Relaxed structures: IrAl

In IrAl, one Ir atom in 16 was replaced by Zn or Pb. All runs used one cell of 32 atoms, in which the atoms and the lattice relaxed.

Zn substituting for Ir in IrAl (Pm-3m), 1 in 16, relaxed in r2SCAN:
{"group": "Fm-3m", "cell": {"a": 11.984}, "sites": [["Al", "32f", 0.1243, 0.1243, 0.3757], ["Al", "32f", 0.1251, 0.1251, 0.1251], ["Ir", "4b", 0, 0, 0.5], ["Ir", "8c", 0.25, 0.25, 0.25], ["Ir", "24d", 0, 0.25, 0.25], ["Ir", "24e", 0, 0, 0.2487], ["Zn", "4a", 0, 0, 0]]}

Zn substituting for Ir in IrAl (Pm-3m), 1 in 16, relaxed in PBEsol:
{"group": "Fm-3m", "cell": {"a": 11.97}, "sites": [["Al", "32f", 0.1243, 0.1243, 0.3757], ["Al", "32f", 0.1251, 0.1251, 0.1251], ["Ir", "4b", 0, 0, 0.5], ["Ir", "8c", 0.25, 0.25, 0.25], ["Ir", "24d", 0, 0.25, 0.25], ["Ir", "24e", 0, 0, 0.2487], ["Zn", "4a", 0, 0, 0]]}

Pb substituting for Ir in IrAl (Pm-3m), 1 in 16, relaxed in r2SCAN:
{"group": "Fm-3m", "cell": {"a": 12.101}, "sites": [["Al", "32f", 0.123, 0.123, 0.377], ["Al", "32f", 0.1305, 0.1305, 0.1305], ["Ir", "4b", 0, 0, 0.5], ["Ir", "8c", 0.25, 0.25, 0.25], ["Ir", "24d", 0, 0.25, 0.25], ["Ir", "24e", 0, 0, 0.2516], ["Pb", "4a", 0, 0, 0]]}

Pb substituting for Ir in IrAl (Pm-3m), 1 in 16, relaxed in PBEsol:
{"group": "Fm-3m", "cell": {"a": 12.086}, "sites": [["Al", "32f", 0.1231, 0.1231, 0.3769], ["Al", "32f", 0.1304, 0.1304, 0.1304], ["Ir", "4b", 0, 0, 0.5], ["Ir", "8c", 0.25, 0.25, 0.25], ["Ir", "24d", 0, 0.25, 0.25], ["Ir", "24e", 0, 0, 0.2516], ["Pb", "4a", 0, 0, 0]]}
